Cubic MoCo2Si from first principles

MoCo2Si was built from CrCo2Si (Fm-3m) by replacing Cr by Mo.

How was it computed?
The geometry is from PBEsol (GPAW, 650 eV cutoff) under symmetry constraints. Single-point runs followed with r2SCAN (VASP). Values from the machine-learned potential SevenNet-l3i5 and vdW-DF-cx (VASP) follow a separate relaxation.

Computing times, on virtual CPUs of a shared Intel Xeon server
Method | k-points | One run
PBEsol (GPAW) | 13×13×13 | 2.2 min on 2 CPUs
vdW-DF-cx (VASP) | 13×13×13 | not given
r2SCAN (VASP) | 13×13×13 | not given
SevenNet-l3i5 | n/a | under 1 s on 1 CPU
One run is the wall time to compute the 4-atom cell from scratch, at fixed geometry with those k-points, plus any analysis of its bands, orbitals and charges, which differs between methods.

A machine-learned potential finds that this structure, once disturbed, distorts and gains at least 118 meV per atom. The Fermi velocity is from interpolated bands, which at times puts it 10 to 20% too low. The density of states is a broadened average over interpolated bands, and can be 20% or more from the value at the Fermi level itself. Bulk MoCo2Si was computed with parallel spins. At its relaxed geometry under PBEsol, the lower of two antiparallel starts ends within 15 meV per magnetic atom, so the true order is left open.

Where are the atoms?
{"space_group": "Fm-3m (No. 225)", "abc_angstrom": [5.747, 5.747, 5.747], "angles": [90, 90, 90], "sites": [["Si", "4b", 0, 0, 0.5], ["Mo", "4a", 0, 0, 0], ["Co", "8c", 0.25, 0.25, 0.25]]}

What does the calculation predict?
Property | PBEsol | SevenNet-l3i5 | r2SCAN | vdW-DF-cx
Formation energy (eV/atom) | −0.136 | −0.242 | n/a | n/a
Spin moment per atom (μB) | 0.65 | n/a | 0.99 | 0.36
Volume per atom (Å³) | 11.86 | 12.27 | n/a | n/a
Density of states at E_F (states/eV per atom) | 1.68 | n/a | 0.29 | 1.69
Mean Fermi velocity (10⁵ m/s) | 1.7 | n/a | 3.3 | 1.8

It has no band gap in PBEsol, and the states at the Fermi level are mainly Co d and Mo d. In VASP, PBEsol converged to another spin state.

What is known of its stability?
At 0 K, SevenNet-l3i5 finds it unstable against strain.